Relaxed structures: Ca3Pd2Ag

One point defect at a time was put into Ca3Pd2Ag: Ca vacancy (13-fold site); Pd vacancy; Ag vacancy. The perfect cell has 24 atoms. Its lattice was held, and the atoms relaxed.

Ca3Pd2Ag (P4/mmm), relaxed in PBEsol:
{"group": "P4/mmm", "cell": {"a": 3.51, "c": 10.695}, "sites": [["Ag", "1d", 0.5, 0.5, 0.5], ["Ca", "1a", 0, 0, 0], ["Ca", "2g", 0, 0, 0.3184], ["Pd", "2h", 0.5, 0.5, 0.1607]]}

A neutral Ca vacancy (13-fold site) in Ca3Pd2Ag (P4/mmm), 24-atom cell, relaxed in r2SCAN:
{"group": "I4mm", "cell": {"a": 7.098, "c": 21.612}, "sites": [["Ag", "8c", 0.2066, 0.2066, 0.2401], ["Ca", "2a", 0, 0, 0.037], ["Ca", "2a", 0, 0, 0.3498], ["Ca", "2a", 0, 0, 0.4937], ["Ca", "2a", 0, 0, 0.6706], ["Ca", "2a", 0, 0, 0.8347], ["Ca", "4b", 0, 0.5, 0.1546], ["Ca", "4b", 0, 0.5, 0.3384], ["Ca", "4b", 0, 0.5, 0.4973], ["Pd", "8c", 0.2168, 0.2168, 0.5804], ["Pd", "8c", 0.2194, 0.2194, 0.9232]]}

A neutral Ca vacancy (13-fold site) in Ca3Pd2Ag (P4/mmm), 24-atom cell, relaxed in PBEsol:
{"group": "I4mm", "cell": {"a": 7.019, "c": 21.39}, "sites": [["Ag", "8c", 0.207, 0.207, 0.24], ["Ca", "2a", 0, 0, 0.0377], ["Ca", "2a", 0, 0, 0.3491], ["Ca", "2a", 0, 0, 0.4923], ["Ca", "2a", 0, 0, 0.6714], ["Ca", "2a", 0, 0, 0.8332], ["Ca", "4b", 0, 0.5, 0.155], ["Ca", "4b", 0, 0.5, 0.3383], ["Ca", "4b", 0, 0.5, 0.4977], ["Pd", "8c", 0.2153, 0.2153, 0.5804], ["Pd", "8c", 0.2174, 0.2174, 0.9234]]}

A neutral Pd vacancy in Ca3Pd2Ag (P4/mmm), 24-atom cell, relaxed in r2SCAN:
{"group": "I4mm", "cell": {"a": 7.098, "c": 21.612}, "sites": [["Ag", "2a", 0, 0, 0.0008], ["Ag", "2a", 0, 0, 0.5003], ["Ag", "4b", 0, 0.5, 0.4998], ["Ca", "8c", 0.247, 0.247, 0.9099], ["Ca", "8c", 0.2493, 0.2493, 0.7494], ["Ca", "8c", 0.2494, 0.2494, 0.5907], ["Pd", "2a", 0, 0, 0.1667], ["Pd", "2a", 0, 0, 0.6706], ["Pd", "2a", 0, 0, 0.8291], ["Pd", "4b", 0, 0.5, 0.1703], ["Pd", "4b", 0, 0.5, 0.3309]]}

A neutral Pd vacancy in Ca3Pd2Ag (P4/mmm), 24-atom cell, relaxed in PBEsol:
{"group": "I4mm", "cell": {"a": 7.019, "c": 21.39}, "sites": [["Ag", "2a", 0, 0, 0.0007], ["Ag", "2a", 0, 0, 0.5007], ["Ag", "4b", 0, 0.5, 0.4996], ["Ca", "8c", 0.2471, 0.2471, 0.9101], ["Ca", "8c", 0.2493, 0.2493, 0.5904], ["Ca", "8c", 0.2495, 0.2495, 0.7495], ["Pd", "2a", 0, 0, 0.1662], ["Pd", "2a", 0, 0, 0.6708], ["Pd", "2a", 0, 0, 0.8292], ["Pd", "4b", 0, 0.5, 0.1703], ["Pd", "4b", 0, 0.5, 0.331]]}

A neutral Ag vacancy in Ca3Pd2Ag (P4/mmm), 24-atom cell, relaxed in r2SCAN:
{"group": "I4/mmm", "cell": {"a": 7.098, "c": 21.612}, "sites": [["Ag", "2a", 0, 0, 0], ["Ag", "4c", 0, 0.5, 0], ["Ca", "8f", 0.25, 0.25, 0.25], ["Ca", "16m", 0.2492, 0.2492, 0.4093], ["Pd", "4e", 0, 0, 0.1685], ["Pd", "4e", 0, 0, 0.3293], ["Pd", "8g", 0, 0.5, 0.1692]]}

A neutral Ag vacancy in Ca3Pd2Ag (P4/mmm), 24-atom cell, relaxed in PBEsol:
{"group": "I4/mmm", "cell": {"a": 7.019, "c": 21.39}, "sites": [["Ag", "2a", 0, 0, 0], ["Ag", "4c", 0, 0.5, 0], ["Ca", "8f", 0.25, 0.25, 0.25], ["Ca", "16m", 0.249, 0.249, 0.4095], ["Pd", "4e", 0, 0, 0.1683], ["Pd", "4e", 0, 0, 0.3291], ["Pd", "8g", 0, 0.5, 0.1689]]}
